Orthorhombic AuGaAsCl from first principles

This crystal was derived from CuGaAsCl (I212121; itself made from CuGaSe2 by substitution) by replacing Cu by Au.

We optimised the atoms and lattice with plane-wave PBE in our DFT code, keeping the symmetry. We then ran the hybrid HSE06 (our DFT code) on the result. For comparison we relaxed it with the machine-learned potential MACE-MPA-0.

Computing times, on virtual CPUs of a shared Intel Xeon (Granite Rapids) server
Method | k-points | One run
PBE (our DFT code) | 6×6×6 | 2.4 min on 1 CPU
rSCAN (GPAW) | 6×6×6 | not given
HSE06 (our DFT code) | 3×3×3 | 4.3 min on 1 CPU
MACE-MPA-0 | n/a | under 1 s on 1 CPU
One run is the wall time to compute the 8-atom cell from scratch, at fixed geometry with those k-points, plus any analysis of its bands, orbitals and charges, which differs between methods.

The HSE06 k-mesh misses a band edge, which was reached by a step of 0.18 eV along the PBE bands.

Property | PBE | HSE06 | MACE-MPA-0
Band gap (eV) | 0.26 | 1.09 | n/a
Formation energy (eV/atom) | −0.323 | n/a | −0.346
Volume per atom (Å³) | 27.93 | n/a | 28.55
Bulk modulus (GPa) | 30 | n/a | 23

At 0 K, PBE finds no imaginary vibration at the zone centre.

The crystal is orthorhombic (I212121). Its primitive cell in JSON:
{"lattice_angstrom": [[-2.9594, 3.3126, 5.6989], [2.9594, -3.3126, 5.6989], [2.9594, 3.3126, -5.6989]], "species": ["Cl", "Cl", "Au", "Au", "Ga", "Ga", "As", "As"], "fractional": [[0.0928, 0.25, 0.3428], [0.4072, 0.75, 0.1572], [0.9375, 0.6875, 0.25], [0.5625, 0.8125, 0.75], [0.3899, 0.1399, 0.25], [0.1101, 0.3601, 0.75], [0.75, 0.4724, 0.7224], [0.25, 0.0276, 0.7776]]}

Ga has 2 As at 2.46 and 2 Cl at 2.41 Å.